Orthorhombic AuInSSe from first principles

AuInSSe was modelled from CuInSSe (I212121; itself made from CuInSe2 by substitution) by replacing Cu by Au.

Structure relaxed by PBE in the program VASP. Relaxed separately: the machine-learned potential MACE-MPA-0.

Computing times, on virtual CPUs of a shared server
Method | k-points | One run
PBE (VASP) | 6×6×6 | 4 min on 2 CPUs
MACE-MPA-0 | n/a | under 1 s on 1 CPU
One run is the wall time to compute the 8-atom cell from scratch, at fixed geometry with those k-points, plus any analysis of its bands, orbitals and charges, which differs between methods.

A machine-learned potential finds that this structure, once disturbed, distorts and gains at least 36 meV per atom. The formation energy's elemental references include the S8 molecule.

The crystal is orthorhombic, I212121 (No. 24), with a = 5.959 Å, b = 5.984 Å, c = 11.934 Å. Its sites are S 4b (1/4, 0.490, 0); Au 4c (0, 1/4, 0.4004); Se 4a (0.233, 0, 1/4); In 4c (0, 1/4, 0.8735). In has 2 S at 2.56 and 2 Se at 2.63 Å; Au has 2 S at 2.46 and 2 Se at 2.72 Å.

At 0 K, MACE-MPA-0 finds a vibration that is very soft or unstable.

Property | PBE | MACE-MPA-0
Formation energy (eV/atom) | −0.292 | −0.307
Volume per atom (Å³) | 26.60 | 26.48

It has no band gap in PBE.